Tetragonal Ti4N2O5 from first principles

Ti4N2O5 was derived from Zr4N2O5 (I4cm) by replacing Zr by Ti.

How was it computed?
The geometry is from HSE06 (420 eV cutoff) under symmetry constraints. Values from r2SCAN, the machine-learned potential MACE-MPA-0 and r2SCAN+D3(BJ)-ATM follow a separate relaxation.

Computing times, on virtual CPUs of a shared AMD EPYC server
Method | k-points | One run
HSE06 | 2×2×2 | 3.6 min on 2 CPUs
r2SCAN | 3×3×3 | 63 s on 2 CPUs
r2SCAN+D3(BJ)-ATM | 3×3×3 | 54 s on 4 CPUs
MACE-MPA-0 | n/a | 1 s on 1 CPU
One run is the wall time to compute the 44-atom cell from scratch, at fixed geometry with those k-points, plus any analysis of its bands, orbitals and charges, which differs between methods. Semilocal runs correct the energies, forces and stresses of HSE06 for a coarse k-mesh, and a single run's time leaves them out.

The HSE06 k-mesh is coarse, which can put its gap about 0.05 eV off.

Where are the atoms?
data_Ti4N2O5
_symmetry_space_group_name_H-M 'I4cm'
_symmetry_Int_Tables_number 108
_cell_length_a 9.497
_cell_length_b 9.497
_cell_length_c 9.39
_cell_angle_alpha 90
_cell_angle_beta 90
_cell_angle_gamma 90
loop_
_atom_site_label
_atom_site_fract_x
_atom_site_fract_y
_atom_site_fract_z
N1 0.1414 0.3586 0.116
N2 0.1085 0.3915 0.397
O1 0.1452 0.0938 0.1231
O2 0.1528 0.1168 0.3797
O3 0.3843 0.1157 0.1875
Ti1 0.037 0.2422 0.253
Ti2 0 0 0.4991
Ti3 0 0.5 0.0473
Ti4 0.2783 0.2217 0.0279

What does the calculation predict?
Property | HSE06 | r2SCAN | MACE-MPA-0 | r2SCAN+D3(BJ)-ATM
Band gap (eV) | 2.72 | 1.78 | n/a | 1.78
Formation energy (eV/atom) | −2.580 | −2.711 | −2.563 | −2.748
Volume per atom (Å³) | 9.62 | 9.74 | 9.98 | 9.68
Bulk modulus (GPa) | n/a | n/a | 195 | n/a
Harmonic-mean electron mass (m_e) | 0.964 | 1.067 | n/a | 1.053
Harmonic-mean hole mass (m_e) | 0.81 | 0.78 | n/a | 0.78

In HSE06 the gap is direct.

What is known of its stability?
At 0 K, HSE06 finds no imaginary vibration at the zone centre.